Relaxed structures: TaCo2Ag

In TaCo2Ag, a fraction x of the Ag atoms was replaced by Al. Every composition used one cell of 16 atoms with 4 of these sites, and the atoms and the lattice relaxed.

Ta2Co4AlAg (Cmmm), spin-polarized, relaxed in PBE (VASP):
{"group": "Cmmm", "cell": {"a": 6.362, "b": 8.266, "c": 4.084}, "sites": [["Ag", "2c", 0, 0.5, 0.5], ["Al", "2d", 0, 0, 0.5], ["Co", "4f", 0.25, 0.25, 0.5], ["Co", "4g", 0.2198, 0, 0], ["Ta", "4i", 0, 0.2587, 0]]}

TaCo2Al (P4/mmm), spin-polarized, relaxed in PBE (VASP):
{"group": "P4/mmm", "cell": {"a": 4.212, "c": 2.99}, "sites": [["Al", "1c", 0.5, 0.5, 0], ["Co", "2e", 0, 0.5, 0.5], ["Ta", "1a", 0, 0, 0]]}
